Computed properties of AgBiNH (R3m)

The starting structure is that of Sr2NH (R-3m), with Sr replaced by equal parts of Ag and Bi in one ordered arrangement.

Structure relaxed by rev-vdW-DF2 in the program VASP. Also run on that structure: the hybrid HSE06@PBE (GPAW), r2SCAN+rVV10 (VASP) and LDA (GPAW).

Computing times, on virtual CPUs of a shared server
Method | k-points | One run
rev-vdW-DF2 (VASP) | 9×9×9 | not given
LDA (GPAW) | 9×9×9 | 5 min on 2 CPUs
r2SCAN+rVV10 (VASP) | 9×9×9 | not given
HSE06@PBE (GPAW) | 5×5×5 | 11 min on 2 CPUs
One run is the wall time to compute the 4-atom cell from scratch, at fixed geometry with those k-points, plus any analysis of its bands, orbitals and charges, which differs between methods.

A machine-learned potential finds that this structure, once disturbed, distorts and gains at least 58 meV per atom. Spin-orbit coupling is left out of the properties listed below, though the crystal holds Bi. In rev-vdW-DF2, the valence edge lies off the points of symmetry and was only roughly located, which at times puts the hole mass 10% or more off.

Trigonal, R3m (No. 160, hexagonal axes), with a = 3.357 Å, c = 19.536 Å
H 3a (0, 0, 0.0406)
N 3a (0, 0, 0.5031)
Ag 3a (0, 0, 0.7267)
Bi 3a (0, 0, 0.2296)

Ag has 3 H at 1.98 Å; Bi has 3 N at 2.26 Å.

In rev-vdW-DF2 it is unstable against its elements.

Property | Method and value
Band gap (eV) | rev-vdW-DF2 gives 0.52, HSE06@PBE gives 1.17, r2SCAN+rVV10 gives 0.62, LDA gives 0.44
Formation energy (eV/atom) | rev-vdW-DF2 gives 0.573
Volume per atom (Å³) | rev-vdW-DF2 gives 15.89
Harmonic-mean electron mass (m_e) | rev-vdW-DF2 gives 0.386
Harmonic-mean hole mass (m_e) | rev-vdW-DF2 gives 0.61

In rev-vdW-DF2 the gap is indirect. Local-orbital vdW-DF in the program SIESTA disagrees on the volume per atom, giving 18.19 Å³.